Crystal record: BaCaAuAg (F-43m)

This crystal was built from SrCaAuAg (F-43m) by replacing Sr by Ba.

Our DFT code relaxed the cell in r2SCAN, with our DFT code's soft PAW datasets, plane waves to 500 eV, Gaussian smearing of 0.1 eV. A copy was also relaxed with the hybrid HSE06 (our DFT code).

Computing times, on virtual CPUs of a shared AMD EPYC server
Method | k-points | One run
r2SCAN (our DFT code) | 8×8×8 | 33 s on 1 CPU
r2SCAN+SOC (our DFT code) | 8×8×8 | 66 s on 1 CPU
MS0 (VASP) | 8×8×8 | not given
HISS (our DFT code) | 7×7×7 | 87 s on 4 CPUs
HSE06 (our DFT code) | 7×7×7 | 60 s on 4 CPUs
One run is the wall time to compute the 4-atom cell from scratch, at fixed geometry with those k-points, plus any analysis of its bands, orbitals and charges, which differs between methods.

The plasma energy is the unscreened one, from the bands' slopes on the Fermi surface, which was sampled on a fine grid of its own, and not on the k-mesh. It is not the plasmon's energy, which is shifted by transitions between bands. Among metals that have been measured, Drude fits to optical data mostly come within 10% of such values for simple and noble metals. They are up to about 40% lower for transition metals and their compounds, and lower still for strongly correlated ones. Spin-orbit coupling can matter with Au: in tests on metals with 5d elements, it lowered the plasma energy by 5% typically and 17% at most. The resistivity is only the part that phonons cause in a perfect, ordered crystal, by the Boltzmann equation with harmonic phonons and no thermal expansion. In tests, half of 74 compounds measured 1.1 to 2 times r2SCAN's value, or 1.2 to 2.1 times PBEsol's, in part from their defects. A quarter measured more, carbides often several times as much, and a few about a third less than was computed. Spin-orbit coupling is left out, and can matter with Au: in tests with Ta, W, Re, Ir and Pt, leaving it out put the resistivity 4 to 36% low. HSE06 tends to make a metal's bands too wide and its moments too large, so a GGA is often nearer to measurement.

The crystal is cubic (F-43m). Its primitive cell in extended XYZ format, in Å:
4
Lattice="0 3.8593 3.8593 3.8593 0 3.8593 3.8593 3.8593 0" pbc="T T T"
Ca 3.859 3.859 3.859
Ba 0 0 0
Ag 5.789 5.789 5.789
Au 1.93 1.93 1.93

Property | r2SCAN | HSE06
Formation energy (eV/atom) | −0.461 | −0.412
Volume per atom (Å³) | 28.74 | 29.87
Resistivity from phonons at 300 K (mean over directions), in μΩ cm | 33.9 | n/a
Drude plasma energy (mean over directions), in eV | 4.40 | n/a

It has no band gap in r2SCAN. It has none in HISS or HSE06 either. LDA in the program GPAW disagrees on the volume per atom, giving 26.36 Å³.

At 0 K, r2SCAN finds no imaginary vibration in a supercell of 32 atoms.